Relaxed structures: Mg6Ir

One point defect at a time was put into Mg6Ir: Ir-on-Mg antisite (next to 2 Ir and 7 Mg); Ir vacancy; C interstitial. The perfect cell has 42 atoms. Its lattice was held, and the atoms relaxed.

A neutral Ir-on-Mg antisite (next to 2 Ir and 7 Mg) in Mg6Ir (Cmcm), 42-atom cell, relaxed in r2SCAN:
42
Lattice="-8.3728 0 0 0 0 -9.175 -4.1864 -11.0478 0" pbc="T T T"
Mg -6.928 -7.491 -9.15
Mg -9.834 -7.381 -9.148
Mg -5.734 -10.896 -8.908
Mg -8.36 -4.939 -8.406
Mg -4.218 -1.256 -8.392
Mg -4.236 -8.577 -8.288
Ir -12.333 -10.878 -6.881
Mg -9.692 -9.578 -6.881
Ir -6.555 -9.02 -6.881
Ir -8.356 -7.16 -6.881
Mg -5.705 -5.907 -6.881
Mg -2.602 -5.757 -6.881
Ir -4.201 -3.457 -6.881
Mg -6.772 -2.157 -6.881
Mg -1.507 -2.167 -6.881
Mg -4.236 -8.577 -5.474
Mg -8.36 -4.939 -5.357
Mg -4.218 -1.256 -5.371
Mg -5.734 -10.896 -4.855
Mg -6.928 -7.491 -4.613
Mg -9.834 -7.381 -4.614
Mg -5.639 -3.736 -4.581
Mg -2.764 -3.679 -4.574
Mg -11.151 -11.006 -4.538
Mg -8.401 -9.853 -3.781
Mg -4.176 -6.159 -3.788
Mg -8.438 -2.376 -3.838
Mg -5.776 -8.983 -2.294
Mg -11.054 -8.895 -2.294
Ir -8.396 -7.635 -2.294
Mg -9.922 -5.267 -2.294
Mg -6.814 -5.343 -2.294
Ir -4.195 -3.936 -2.294
Mg -5.759 -1.601 -2.294
Mg -2.64 -1.466 -2.294
Ir -0.079 -0.195 -2.294
Mg -8.401 -9.853 -0.807
Mg -4.176 -6.159 -0.799
Mg -8.438 -2.376 -0.75
Mg -11.151 -11.006 -0.05
Mg -5.639 -3.736 -0.006
Mg -2.764 -3.679 -0.013

A neutral Ir-on-Mg antisite (next to 2 Ir and 7 Mg) in Mg6Ir (Cmcm), 42-atom cell, relaxed in PBEsol:
42
Lattice="-8.3398 0 0 0 0 -9.2027 -4.1699 -10.9987 0" pbc="T T T"
Mg -6.903 -7.468 -9.173
Mg -9.793 -7.348 -9.178
Mg -5.707 -10.842 -8.957
Mg -8.321 -4.904 -8.425
Mg -4.191 -1.232 -8.406
Mg -4.213 -8.522 -8.306
Ir -12.302 -10.814 -6.902
Mg -9.65 -9.531 -6.902
Ir -6.527 -8.988 -6.902
Ir -8.321 -7.118 -6.902
Mg -5.691 -5.872 -6.902
Mg -2.586 -5.731 -6.902
Ir -4.181 -3.433 -6.902
Mg -6.74 -2.132 -6.902
Mg -1.508 -2.13 -6.902
Mg -4.213 -8.522 -5.498
Mg -8.321 -4.904 -5.379
Mg -4.191 -1.232 -5.399
Mg -5.707 -10.842 -4.847
Mg -11.109 -10.961 -4.557
Mg -6.903 -7.468 -4.631
Mg -9.793 -7.348 -4.626
Mg -5.614 -3.713 -4.595
Mg -2.752 -3.667 -4.592
Mg -8.374 -9.823 -3.785
Mg -4.165 -6.146 -3.792
Mg -8.406 -2.383 -3.841
Mg -11.007 -8.867 -2.301
Mg -5.759 -8.941 -2.301
Ir -8.368 -7.609 -2.301
Mg -6.784 -5.324 -2.301
Mg -9.889 -5.249 -2.301
Ir -4.177 -3.929 -2.301
Mg -5.746 -1.601 -2.301
Mg -2.631 -1.479 -2.301
Ir -0.079 -0.205 -2.301
Mg -8.374 -9.823 -0.817
Mg -4.165 -6.146 -0.81
Mg -8.406 -2.383 -0.761
Mg -11.109 -10.961 -0.044
Mg -5.614 -3.713 -0.006
Mg -2.752 -3.667 -0.009

A neutral Ir vacancy in Mg6Ir (Cmcm), 42-atom cell, relaxed in r2SCAN:
{"group": "Amm2", "cell": {"a": 9.175, "b": 8.373, "c": 22.096}, "sites": [["Ir", "2a", 0, 0, 0.3251], ["Ir", "2a", 0, 0, 0.9862], ["Ir", "2b", 0.5, 0, 0.0118], ["Ir", "2b", 0.5, 0, 0.3436], ["Ir", "2b", 0.5, 0, 0.6768], ["Mg", "4c", 0.1599, 0, 0.2219], ["Mg", "4c", 0.165, 0, 0.8878], ["Mg", "4c", 0.1659, 0, 0.5542], ["Mg", "4c", 0.3372, 0, 0.7774], ["Mg", "4c", 0.3374, 0, 0.1117], ["Mg", "4c", 0.3387, 0, 0.4442], ["Mg", "4d", 0, 0.1771, 0.0911], ["Mg", "4d", 0, 0.1864, 0.4295], ["Mg", "4d", 0, 0.1905, 0.7704], ["Mg", "4e", 0.5, 0.1828, 0.904], ["Mg", "4e", 0.5, 0.1837, 0.2379], ["Mg", "4e", 0.5, 0.1844, 0.5705], ["Mg", "8f", 0.2505, 0.1711, 0.0002], ["Mg", "8f", 0.2523, 0.1706, 0.3334], ["Mg", "8f", 0.2529, 0.1769, 0.6664]]}

A neutral Ir vacancy in Mg6Ir (Cmcm), 42-atom cell, relaxed in PBEsol:
{"group": "Amm2", "cell": {"a": 9.203, "b": 8.34, "c": 21.997}, "sites": [["Ir", "2a", 0, 0, 0.3244], ["Ir", "2a", 0, 0, 0.9857], ["Ir", "2b", 0.5, 0, 0.0122], ["Ir", "2b", 0.5, 0, 0.3441], ["Ir", "2b", 0.5, 0, 0.6772], ["Mg", "4c", 0.1591, 0, 0.2213], ["Mg", "4c", 0.164, 0, 0.554], ["Mg", "4c", 0.1644, 0, 0.8871], ["Mg", "4c", 0.3377, 0, 0.7779], ["Mg", "4c", 0.3385, 0, 0.1123], ["Mg", "4c", 0.3395, 0, 0.445], ["Mg", "4d", 0, 0.1776, 0.0909], ["Mg", "4d", 0, 0.1868, 0.4292], ["Mg", "4d", 0, 0.1905, 0.77], ["Mg", "4e", 0.5, 0.1834, 0.9044], ["Mg", "4e", 0.5, 0.1843, 0.2382], ["Mg", "4e", 0.5, 0.1846, 0.5705], ["Mg", "8f", 0.2504, 0.1711, 0.0002], ["Mg", "8f", 0.2522, 0.1705, 0.3335], ["Mg", "8f", 0.2531, 0.1767, 0.6662]]}

A neutral C interstitial in Mg6Ir (Cmcm), 42-atom cell, relaxed in r2SCAN:
43
Lattice="-8.3728 0 0 0 0 -9.175 -4.1864 -11.0478 0" pbc="T T T"
Mg -11.129 -11.044 -9.168
Mg -5.616 -11.044 -9.168
Mg -9.803 -7.397 -9.157
Mg -6.943 -7.397 -9.157
Mg -4.186 -8.605 -8.368
Mg -8.373 -4.919 -8.392
Mg -4.186 -1.168 -8.305
Ir -4.186 -10.822 -6.886
Mg -9.915 -9.477 -6.872
Mg -6.831 -9.477 -6.872
Ir -8.373 -7.119 -6.869
Mg -5.742 -5.799 -6.884
Mg -2.631 -5.799 -6.884
Ir -4.186 -3.439 -6.946
Mg -6.827 -2.117 -6.904
Mg -1.546 -2.117 -6.904
Mg -4.186 -8.573 -5.401
Mg -8.373 -4.895 -5.386
Mg -4.186 -1.271 -5.307
Mg -5.644 -3.703 -4.662
Mg -2.729 -3.703 -4.662
Mg -11.132 -11.016 -4.618
Mg -5.613 -11.016 -4.618
Mg -9.814 -7.339 -4.587
Mg -6.932 -7.339 -4.587
Mg -8.373 -2.441 -3.859
Mg -8.373 -9.763 -3.838
Mg -4.186 -6.209 -3.716
C -4.186 -2.446 -3.466
Mg -11.005 -8.939 -2.296
Mg -5.741 -8.939 -2.296
Ir -8.373 -7.585 -2.281
Mg -9.941 -5.281 -2.278
Mg -6.804 -5.281 -2.278
Ir -4.186 -3.958 -2.286
Mg -5.794 -1.433 -2.302
Mg -2.578 -1.433 -2.302
Ir -8.373 -0.256 -2.323
Mg -8.373 -9.839 -0.818
Mg -8.373 -2.48 -0.845
Mg -4.186 -6.179 -0.7
Mg -5.625 -3.675 -0.006
Mg -2.747 -3.675 -0.006

A neutral C interstitial in Mg6Ir (Cmcm), 42-atom cell, relaxed in PBEsol:
43
Lattice="-8.3398 0 0 0 0 -9.2027 -4.1699 -10.9987 0" pbc="T T T"
Mg -11.087 -10.99 -9.194
Mg -5.593 -10.99 -9.194
Mg -9.762 -7.369 -9.187
Mg -6.918 -7.369 -9.187
Mg -4.17 -8.549 -8.383
Mg -8.34 -4.884 -8.413
Mg -4.17 -1.155 -8.329
Ir -4.17 -3.419 -6.965
Ir -4.17 -10.763 -6.906
Mg -9.88 -9.428 -6.89
Mg -6.799 -9.428 -6.89
Ir -8.34 -7.078 -6.892
Mg -5.723 -5.767 -6.91
Mg -2.616 -5.767 -6.91
Mg -6.794 -2.101 -6.921
Mg -1.546 -2.101 -6.921
Mg -4.17 -8.524 -5.422
Mg -8.34 -4.857 -5.416
Mg -4.17 -1.261 -5.328
Mg -5.623 -3.692 -4.675
Mg -2.717 -3.692 -4.675
Mg -11.089 -10.972 -4.628
Mg -5.591 -10.972 -4.628
Mg -9.774 -7.301 -4.603
Mg -6.906 -7.301 -4.603
Mg -8.34 -9.735 -3.852
Mg -8.34 -2.449 -3.847
Mg -4.17 -6.191 -3.723
C -4.17 -2.427 -3.476
Mg -10.957 -8.905 -2.307
Mg -5.723 -8.905 -2.307
Ir -8.34 -7.567 -2.291
Mg -9.903 -5.263 -2.286
Mg -6.777 -5.263 -2.286
Ir -4.17 -3.942 -2.293
Mg -5.78 -1.432 -2.301
Mg -2.56 -1.432 -2.301
Ir -8.34 -0.259 -2.325
Mg -8.34 -9.816 -0.839
Mg -8.34 -2.479 -0.847
Mg -4.17 -6.16 -0.716
Mg -5.604 -3.657 -0.007
Mg -2.736 -3.657 -0.007
